Relaxed structures: SiO2

The outermost plane of O on both faces of a (0001) film of SiO2 was replaced by S or Se. The film has 15 atoms in its cell. They relaxed, at the in-plane lattice that an earlier step gave it.

A (0001) film of SiO2, about 9 Å thick, relaxed in PBE (VASP):
15
Lattice="5.0227 0 0 -2.5113 4.3498 0 0 0 21.7871" pbc="T T F"
O 0.65 1.642 6.676
Si -0.591 1.814 7.549
O 3.398 0.666 7.993
O -1.02 3.166 8.362
Si -0.127 4.343 9.063
O 1.378 1.094 9.737
O 0.768 3.653 10.254
Si 1.302 2.256 10.894
O 2.78 2.491 11.533
O 0.259 1.74 12.05
Si 3.824 2.062 12.724
O 3.252 0.7 13.426
O -1.122 3.275 13.794
Si 1.866 0.395 14.238
O 1.097 1.384 15.111

A (0001) film of SiO2, about 9 Å thick, with S for the outermost O, relaxed in PBE (VASP):
15
Lattice="5.0227 0 0 -2.5113 4.3498 0 0 0 21.4616" pbc="T T F"
S 0.474 1.785 5.728
Si -0.765 1.89 7.215
O 3.361 0.688 7.822
O -1.035 3.171 8.205
Si -0.129 4.336 8.908
O 1.381 1.091 9.576
O 0.779 3.646 10.079
Si 1.298 2.248 10.731
O 2.768 2.498 11.382
O 0.254 1.741 11.886
Si 3.819 2.056 12.554
O 3.264 0.689 13.256
O -1.085 3.255 13.639
Si 2.02 0.282 14.247
S 1.309 1.303 15.734

A (0001) film of SiO2, about 9 Å thick, with Se for the outermost O, relaxed in PBE (VASP):
15
Lattice="5.0227 0 0 -2.5113 4.3498 0 0 0 21.4616" pbc="T T F"
Se 0.496 1.795 5.558
Si -0.799 1.903 7.184
O 3.359 0.689 7.818
O -1.038 3.174 8.197
Si -0.129 4.333 8.905
O 1.385 1.084 9.58
O 0.783 3.638 10.07
Si 1.295 2.243 10.731
O 2.76 2.497 11.392
O 0.246 1.742 11.882
Si 3.816 2.055 12.557
O 3.268 0.688 13.264
O -1.083 3.254 13.643
Si 2.047 0.26 14.278
Se 1.306 1.327 15.903
